Relaxed structures: RbF

Films of RbF with (001) faces were cut to different thicknesses. Each has the bulk's composition, and bare surfaces. The in-plane lattice was held at the bulk's, and all atoms relaxed.

RbF (Fm-3m), relaxed in r2SCAN (our DFT code):
{"group": "Fm-3m", "cell": {"a": 5.636}, "sites": [["F", "4b", 0, 0, 0.5], ["Rb", "4a", 0, 0, 0]]}

The (001) surface of RbF (Fm-3m), 8.6 Å film, relaxed in r2SCAN (our DFT code):
6
Lattice="3.9857 0 0 0 3.9857 0 0 0 18.7413" pbc="T T F"
F 0 0 6.601
Rb 1.993 1.993 6.565
Rb 0 0 9.371
F 1.993 1.993 9.371
F 0 0 12.14
Rb 1.993 1.993 12.176

The (001) surface of RbF (Fm-3m), 8.6 Å film, relaxed in AM05 (SIESTA):
6
Lattice="4.0294 0 0 0 4.0294 0 0 0 18.7413" pbc="T T F"
Rb 2.015 2.015 6.549
F 0 0 6.588
Rb 0 0 9.371
F 2.015 2.015 9.371
F 0 0 12.153
Rb 2.015 2.015 12.192

The (001) surface of RbF (Fm-3m), 11.5 Å film, relaxed in r2SCAN (our DFT code):
8
Lattice="3.9857 0 0 0 3.9857 0 0 0 21.612" pbc="T T F"
F 0 0 6.641
Rb 1.993 1.993 6.586
Rb 0 0 9.409
F 1.993 1.993 9.367
F 0 0 12.245
Rb 1.993 1.993 12.203
Rb 0 0 15.026
F 1.993 1.993 14.971

The (001) surface of RbF (Fm-3m), 11.5 Å film, relaxed in AM05 (SIESTA):
8
Lattice="4.0294 0 0 0 4.0294 0 0 0 21.612" pbc="T T F"
F 0 0 6.611
Rb 2.015 2.015 6.556
Rb 0 0 9.388
F 2.015 2.015 9.35
Rb 2.015 2.015 12.224
F 0 0 12.262
F 2.015 2.015 15.001
Rb 0 0 15.056

The (001) surface of RbF (Fm-3m), 14.4 Å film, relaxed in r2SCAN (our DFT code):
10
Lattice="3.9857 0 0 0 3.9857 0 0 0 24.4827" pbc="T T F"
Rb 1.993 1.993 6.615
F 0 0 6.663
Rb 0 0 9.43
F 1.993 1.993 9.406
F 0 0 12.241
Rb 1.993 1.993 12.241
Rb 0 0 15.052
F 1.993 1.993 15.077
F 0 0 17.82
Rb 1.993 1.993 17.868

The (001) surface of RbF (Fm-3m), 14.4 Å film, relaxed in AM05 (SIESTA):
10
Lattice="4.0294 0 0 0 4.0294 0 0 0 24.4827" pbc="T T F"
F 0 0 6.617
Rb 2.015 2.015 6.568
Rb 0 0 9.396
F 2.015 2.015 9.372
F 0 0 12.241
Rb 2.015 2.015 12.241
Rb 0 0 15.087
F 2.015 2.015 15.111
F 0 0 17.866
Rb 2.015 2.015 17.915

The (001) surface of RbF (Fm-3m), 17.2 Å film, relaxed in r2SCAN (our DFT code):
12
Lattice="3.9857 0 0 0 3.9857 0 0 0 27.3533" pbc="T T F"
Rb 1.993 1.993 6.64
F 0 0 6.69
F 1.993 1.993 9.426
Rb 0 0 9.457
F 0 0 12.278
Rb 1.993 1.993 12.262
Rb 0 0 15.091
F 1.993 1.993 15.075
F 0 0 17.927
Rb 1.993 1.993 17.896
Rb 0 0 20.714
F 1.993 1.993 20.663

The (001) surface of RbF (Fm-3m), 17.2 Å film, relaxed in AM05 (SIESTA):
12
Lattice="4.0294 0 0 0 4.0294 0 0 0 27.3533" pbc="T T F"
F 0 0 6.632
Rb 2.015 2.015 6.582
Rb 0 0 9.41
F 2.015 2.015 9.382
Rb 2.015 2.015 12.249
F 0 0 12.261
Rb 0 0 15.104
F 2.015 2.015 15.092
Rb 2.015 2.015 17.943
F 0 0 17.971
F 2.015 2.015 20.722
Rb 0 0 20.772
